Relaxed structures: Pb2STe

In Pb2STe, one S atom in 6 (site 2 of 3) was replaced by P or Se. All runs used one cell of 24 atoms, in which the atoms and the lattice relaxed.

Pb2STe (P1), relaxed in PBEsol (VASP):
24
Lattice="-2.5131 -4.3641 7.1357 2.5209 -4.3634 -7.1325 11.3341 2.1717 0.0026" pbc="T T T"
Te 3.454 -4.364 -4.107
Pb 1.248 -6.545 -3.479
Pb 1.244 -2.182 -3.48
Te 10.327 -2.188 -2.977
Pb 8.075 -4.37 -2.444
S 6.181 -6.548 -1.746
S 6.177 -2.185 -1.748
Pb 4.243 -4.374 -1.066
Pb 4.239 -0.01 -1.067
S 2.247 -6.545 -0.49
S 2.243 -2.182 -0.492
Pb 0.245 -4.368 -0.067
Pb 0.241 -0.004 -0.068
Te 9.296 -4.37 0.604
Te 9.292 -0.006 0.603
Pb 6.996 -6.554 1.052
Pb 6.992 -2.19 1.05
S 5.068 -4.366 1.79
S 5.064 -0.002 1.789
Pb 3.132 -6.551 2.267
Pb 3.128 -2.187 2.265
Te 0.937 -4.364 3.027
Te 7.81 -2.188 4.157
Pb 5.558 -4.37 4.691

Pb2STe (P1), relaxed in r2SCAN (VASP):
24
Lattice="-2.5391 -4.4109 7.2541 2.5373 -4.4853 -7.3002 11.4642 2.2263 0.0264" pbc="T T T"
S 7.651 -4.418 -5.45
Te 3.483 -4.423 -4.183
Pb 12.694 -0.027 -3.628
Te 10.451 -2.192 -2.991
Pb 8.167 -4.508 -2.577
S 6.268 -6.603 -1.725
S 6.269 -2.155 -1.702
Pb 4.309 -4.603 -1.134
Pb 4.31 -0.154 -1.111
S 2.266 -6.585 -0.477
S 2.267 -2.137 -0.454
Pb 0.239 -4.531 -0.086
Pb 0.24 -0.083 -0.063
Te 9.388 -4.4 0.614
Te 9.389 0.048 0.637
Pb 7.065 -6.716 1.036
Pb 7.066 -2.267 1.059
S 5.113 -4.381 1.827
Pb 3.134 -6.675 2.208
Pb 3.135 -2.227 2.231
Te 0.945 -4.385 3.094
Pb 10.156 0.011 3.649
Te 7.913 -2.155 4.286
Pb 5.629 -4.471 4.7

P substituting for S (site 2 of 3) in Pb2STe (P1), 1 in 6, relaxed in PBEsol (VASP):
24
Lattice="-2.5059 -4.2961 7.0717 2.5172 -4.3477 -7.0993 11.3791 2.1463 0.035" pbc="T T T"
Pb 5.696 -2.176 -4.676
Te 3.444 -4.339 -4.111
Pb 1.272 -6.512 -3.393
Pb 12.594 -0.01 -3.415
Te 10.374 -2.198 -2.967
Pb 8.068 -4.305 -2.387
S 6.194 -6.503 -1.784
P 6.191 -2.179 -1.773
Pb 4.295 -4.278 -1.068
Pb 4.303 -0.071 -1.058
S 2.174 -6.482 -0.587
S 2.244 -2.168 -0.52
Pb 0.298 -4.345 -0.086
Te 9.327 -4.324 0.588
Te 9.307 -0.01 0.6
Pb 7.049 -6.5 1.044
Pb 7.024 -2.155 1.022
S 5.073 -4.322 1.748
S 5.076 0.007 1.773
Pb 3.156 -2.153 2.289
Te 0.946 -4.311 2.975
Te 7.863 -2.152 4.131
Pb 5.591 -4.358 4.72
Pb -2.256 -4.271 6.991

P substituting for S (site 2 of 3) in Pb2STe (P1), 1 in 6, relaxed in r2SCAN (VASP):
24
Lattice="-2.5323 -4.355 7.1777 2.5502 -4.4138 -7.2072 11.5367 2.1687 0.0447" pbc="T T T"
S 7.677 -4.398 -5.397
Pb 5.783 -2.201 -4.683
Te 3.49 -4.391 -4.172
Pb 12.747 -0.031 -3.525
Pb 1.314 -6.594 -3.423
Te 10.522 -2.226 -2.996
Pb 8.185 -4.403 -2.445
S 6.296 -6.57 -1.772
P 6.294 -2.216 -1.792
Pb 4.4 -4.364 -1.085
Pb 4.385 -0.138 -1.092
S 2.135 -6.557 -0.631
S 2.285 -2.171 -0.498
Pb 0.299 -4.437 -0.09
Te 9.446 -4.387 0.597
Te 9.394 0.002 0.609
Pb 7.144 -6.623 1.063
Pb 7.149 -2.2 1.06
S 5.119 -4.371 1.767
Pb 3.191 -2.197 2.277
Te 0.951 -4.361 3.024
Te 7.998 -2.178 4.205
Pb 5.717 -4.424 4.818
Pb -2.253 -4.345 7.107

Se substituting for S (site 2 of 3) in Pb2STe (P1), 1 in 6, relaxed in PBEsol (VASP):
24
Lattice="-2.5206 -4.3757 7.1574 2.5258 -4.3765 -7.156 11.3583 2.1812 0.0015" pbc="T T T"
S 7.6 -4.375 -5.36
Te 3.482 -4.375 -4.116
Pb 1.265 -6.547 -3.494
Pb 1.265 -2.205 -3.51
Te 10.35 -2.188 -2.983
Pb 8.127 -4.424 -2.478
Se 6.183 -2.188 -1.781
S 6.188 -6.562 -1.734
Pb 4.215 -4.438 -1.057
Pb 4.205 0.038 -1.066
S 2.202 -6.56 -0.516
S 2.238 -2.185 -0.486
Pb 0.216 -4.37 -0.066
Pb 0.235 -0.023 -0.047
Te 9.31 -4.382 0.606
Te 9.299 0.001 0.607
Pb 7.001 -6.572 1.051
Pb 7.019 -2.2 1.106
S 5.079 -4.373 1.798
Pb 3.131 -6.563 2.249
Pb 3.131 -2.198 2.242
Te 0.939 -4.371 3.035
Te 7.886 -2.19 4.184
Pb 5.605 -4.339 4.691

Se substituting for S (site 2 of 3) in Pb2STe (P1), 1 in 6, relaxed in r2SCAN (VASP):
24
Lattice="-2.5493 -4.4199 7.2712 2.5519 -4.4932 -7.3151 11.4995 2.2248 0.0188" pbc="T T T"
S 7.675 -4.419 -5.458
Te 3.508 -4.436 -4.189
Pb 12.754 -0.038 -3.642
Te 10.492 -2.204 -3.006
Pb 8.221 -4.538 -2.595
Se 6.278 -2.196 -1.759
S 6.284 -6.619 -1.72
Pb 4.316 -4.642 -1.137
Pb 4.262 -0.078 -1.105
S 2.236 -6.627 -0.493
S 2.263 -2.123 -0.449
Pb 0.215 -4.544 -0.089
Pb 0.25 -0.088 -0.045
Te 9.413 -4.411 0.619
Te 9.409 0.038 0.634
Pb 7.088 -6.743 1.031
Pb 7.112 -2.28 1.115
S 5.128 -4.393 1.832
Pb 3.144 -6.689 2.216
Pb 3.147 -2.237 2.218
Te 0.948 -4.391 3.096
Pb 10.205 0.013 3.648
Te 7.984 -2.168 4.296
Pb 5.696 -4.448 4.683
